Relaxed structures: Ni2Sn3

The outermost plane of Sn on both faces of a (0001) film of Ni2Sn3 was replaced by Al, Ge or In. The film has 10 atoms in its cell. They relaxed, at the in-plane lattice that an earlier step gave it.

A (0001) film of Ni2Sn3, about 12 Å thick, relaxed in PBEsol:
10
Lattice="4.1481 0 0 -2.0741 3.5924 0 0 0 23.5556" pbc="T T F"
Sn 2.074 1.197 6.577
Ni 0 2.395 7.458
Sn 0 0 8.688
Ni 0 2.395 9.932
Sn 2.074 1.197 10.879
Sn 0 2.395 12.676
Ni 2.074 1.197 13.624
Sn 0 0 14.867
Ni 2.074 1.197 16.098
Sn 0 2.395 16.978

A (0001) film of Ni2Sn3, about 12 Å thick, relaxed in r2SCAN:
10
Lattice="4.1481 0 0 -2.0741 3.5924 0 0 0 23.5556" pbc="T T F"
Sn 2.074 1.197 6.531
Ni 0 2.395 7.424
Sn 0 0 8.659
Ni 0 2.395 9.918
Sn 2.074 1.197 10.878
Sn 0 2.395 12.678
Ni 2.074 1.197 13.637
Sn 0 0 14.897
Ni 2.074 1.197 16.132
Sn 0 2.395 17.025

A (0001) film of Ni2Sn3, about 12 Å thick, with Al for the outermost Sn, relaxed in PBEsol:
10
Lattice="4.1481 0 0 -2.0741 3.5924 0 0 0 23.3996" pbc="T T F"
Al 2.074 1.197 6.714
Ni 0 2.395 7.425
Sn 0 0 8.518
Ni 0 2.395 9.864
Sn 2.074 1.197 10.789
Sn 0 2.395 12.61
Ni 2.074 1.197 13.536
Sn 0 0 14.881
Ni 2.074 1.197 15.975
Al 0 2.395 16.686

A (0001) film of Ni2Sn3, about 12 Å thick, with Al for the outermost Sn, relaxed in r2SCAN:
10
Lattice="4.1481 0 0 -2.0741 3.5924 0 0 0 23.3996" pbc="T T F"
Al 2.074 1.197 6.666
Ni 0 2.395 7.389
Sn 0 0 8.47
Ni 0 2.395 9.845
Sn 2.074 1.197 10.786
Sn 0 2.395 12.614
Ni 2.074 1.197 13.555
Sn 0 0 14.93
Ni 2.074 1.197 16.01
Al 0 2.395 16.734

A (0001) film of Ni2Sn3, about 12 Å thick, with Ge for the outermost Sn, relaxed in PBEsol:
10
Lattice="4.1481 0 0 -2.0741 3.5924 0 0 0 23.3996" pbc="T T F"
Ge 2.074 1.197 6.73
Ni 0 2.395 7.363
Sn 0 0 8.556
Ni 0 2.395 9.85
Sn 2.074 1.197 10.799
Sn 0 2.395 12.601
Ni 2.074 1.197 13.55
Sn 0 0 14.843
Ni 2.074 1.197 16.036
Ge 0 2.395 16.669

A (0001) film of Ni2Sn3, about 12 Å thick, with Ge for the outermost Sn, relaxed in r2SCAN:
10
Lattice="4.1481 0 0 -2.0741 3.5924 0 0 0 23.3996" pbc="T T F"
Ge 2.074 1.197 6.68
Ni 0 2.395 7.33
Sn 0 0 8.517
Ni 0 2.395 9.835
Sn 2.074 1.197 10.798
Sn 0 2.395 12.602
Ni 2.074 1.197 13.564
Sn 0 0 14.882
Ni 2.074 1.197 16.069
Ge 0 2.395 16.719

A (0001) film of Ni2Sn3, about 12 Å thick, with In for the outermost Sn, relaxed in PBEsol:
10
Lattice="4.1481 0 0 -2.0741 3.5924 0 0 0 23.3996" pbc="T T F"
In 2.074 1.197 6.428
Ni 0 2.395 7.445
Sn 0 0 8.598
Ni 0 2.395 9.873
Sn 2.074 1.197 10.788
Sn 0 2.395 12.612
Ni 2.074 1.197 13.527
Sn 0 0 14.802
Ni 2.074 1.197 15.955
In 0 2.395 16.972

A (0001) film of Ni2Sn3, about 12 Å thick, with In for the outermost Sn, relaxed in r2SCAN:
10
Lattice="4.1481 0 0 -2.0741 3.5924 0 0 0 23.3996" pbc="T T F"
In 2.074 1.197 6.368
Ni 0 2.395 7.411
Sn 0 0 8.576
Ni 0 2.395 9.856
Sn 2.074 1.197 10.785
Sn 0 2.395 12.614
Ni 2.074 1.197 13.543
Sn 0 0 14.824
Ni 2.074 1.197 15.988
In 0 2.395 17.031
